Relaxed structures: Sc2Pb3Ge

In Sc2Pb3Ge, every Pb atom was replaced by Mg or Si. Each began in the structure of Sc2Pb3Ge, and the atoms and the lattice relaxed within its symmetry.

Sc2Mg3Ge (started in Pm), relaxed in PBEsol (doubtful: it relaxed to a cell whose proportions differ from the given one's by over 8%):
{"group": "Amm2", "cell": {"a": 4.484, "b": 4.305, "c": 12.768}, "sites": [["Ge", "2b", 0.5, 0, 0.2509], ["Mg", "2a", 0, 0, 0.4148], ["Mg", "2a", 0, 0, 0.7504], ["Mg", "2b", 0.5, 0, 0.5928], ["Sc", "2a", 0, 0, 0.0889], ["Sc", "2b", 0.5, 0, 0.9023]]}

Sc2Si3Ge (started in Pm), relaxed in PBEsol (doubtful: it relaxed to a cell whose proportions differ from the given one's by over 8%):
{"group": "Amm2", "cell": {"a": 3.679, "b": 3.777, "c": 14.357}, "sites": [["Ge", "2b", 0.5, 0, 0.7496], ["Sc", "2a", 0, 0, 0.8997], ["Sc", "2b", 0.5, 0, 0.1002], ["Si", "2a", 0, 0, 0.2504], ["Si", "2a", 0, 0, 0.5539], ["Si", "2b", 0.5, 0, 0.4462]]}

Sc2Mg3Ge (Pm), held on the lattice of Sc2Pb3Ge, relaxed in r2SCAN:
{"group": "Pm", "cell": {"a": 4.184, "b": 4.284, "c": 8.327, "beta": 104.52}, "sites": [["Ge", "1a", 0.2887, 0, 0.5768], ["Mg", "1a", 0.5746, 0, 0.1492], ["Mg", "1b", 0.4073, 0.5, 0.8147], ["Mg", "1b", 0.746, 0.5, 0.492], ["Sc", "1a", 0.907, 0, 0.8141], ["Sc", "1b", 0.0765, 0.5, 0.1532]]}

Sc2Mg3Ge (Pm), held on the lattice of Sc2Pb3Ge, relaxed in PBEsol (doubtful: it relaxed to a cell whose proportions differ from the given one's by over 8%):
{"group": "Pm", "cell": {"a": 4.161, "b": 4.276, "c": 8.139, "beta": 104.73}, "sites": [["Ge", "1b", 0.2801, 0.5, 0.5606], ["Mg", "1a", 0.407, 0, 0.8144], ["Mg", "1a", 0.7448, 0, 0.4895], ["Mg", "1b", 0.5855, 0.5, 0.1705], ["Sc", "1a", 0.0765, 0, 0.1523], ["Sc", "1b", 0.9061, 0.5, 0.8127]]}
